Relaxed structures: Li2TaNbO6

In Li2TaNbO6, one Li atom in 8 (site 1 of 2) was replaced by Na, Mg or Zn. All runs used one cell of 40 atoms, in which the atoms and the lattice relaxed.

Na substituting for Li (site 1 of 2) in Li2TaNbO6 (R3), 1 in 8, relaxed in PBE (VASP):
{"group": "R3", "cell": {"a": 10.492, "c": 13.95}, "sites": [["Li", "3a", 0, 0, 0.2134], ["Li", "9b", 0.165, 0.3338, 0.5467], ["Li", "9b", 0.1653, 0.3346, 0.0526], ["Na", "3a", 0, 0, 0.7312], ["Nb", "3a", 0, 0, 0.9955], ["Nb", "9b", 0.0027, 0.5015, 0.9984], ["O", "9b", 0.0253, 0.6687, 0.4309], ["O", "9b", 0.0262, 0.1692, 0.4325], ["O", "9b", 0.0264, 0.8567, 0.9286], ["O", "9b", 0.0292, 0.3579, 0.9332], ["O", "9b", 0.1321, 0.4579, 0.4346], ["O", "9b", 0.148, 0.6721, 0.9321], ["O", "9b", 0.159, 0.0188, 0.0976], ["O", "9b", 0.1659, 0.1409, 0.5985], ["Ta", "3a", 0, 0, 0.5001], ["Ta", "9b", 0.1691, 0.339, 0.8324]]}

Mg substituting for Li (site 1 of 2) in Li2TaNbO6 (R3), 1 in 8, spin-polarized, relaxed in PBE (VASP):
{"group": "R3", "cell": {"a": 10.403, "c": 13.983}, "sites": [["Li", "3a", 0, 0, 0.2118], ["Li", "9b", 0.0004, 0.5014, 0.2208], ["Li", "9b", 0.0042, 0.5034, 0.7205], ["Mg", "3a", 0, 0, 0.712], ["Nb", "3a", 0, 0, 0.0002], ["Nb", "9b", 0.0063, 0.5016, 0.0024], ["O", "9b", 0.0226, 0.1704, 0.4302], ["O", "9b", 0.0248, 0.8541, 0.9307], ["O", "9b", 0.0251, 0.3539, 0.9298], ["O", "9b", 0.0258, 0.6718, 0.4305], ["O", "9b", 0.1447, 0.6693, 0.9289], ["O", "9b", 0.1504, 0.4813, 0.4299], ["O", "9b", 0.1598, 0.1379, 0.5997], ["O", "9b", 0.1629, 0.0209, 0.0974], ["Ta", "3a", 0, 0, 0.502], ["Ta", "9b", 0.1667, 0.8321, 0.8353]]}

Zn substituting for Li (site 1 of 2) in Li2TaNbO6 (R3), 1 in 8, spin-polarized, relaxed in PBE (VASP):
{"group": "R3", "cell": {"a": 10.414, "c": 13.974}, "sites": [["Li", "3a", 0, 0, 0.212], ["Li", "9b", 0.0003, 0.5006, 0.2203], ["Li", "9b", 0.0025, 0.5015, 0.7215], ["Nb", "3a", 0, 0, 0.9992], ["Nb", "9b", 0.0069, 0.5022, 0.0026], ["O", "9b", 0.0245, 0.1708, 0.4298], ["O", "9b", 0.0247, 0.8543, 0.9298], ["O", "9b", 0.0252, 0.6706, 0.4297], ["O", "9b", 0.0257, 0.3545, 0.9297], ["O", "9b", 0.1459, 0.6699, 0.9286], ["O", "9b", 0.1493, 0.4797, 0.4301], ["O", "9b", 0.1626, 0.0204, 0.0969], ["O", "9b", 0.1634, 0.1404, 0.5969], ["Ta", "3a", 0, 0, 0.5049], ["Ta", "9b", 0.167, 0.8303, 0.8357], ["Zn", "3a", 0, 0, 0.7233]]}
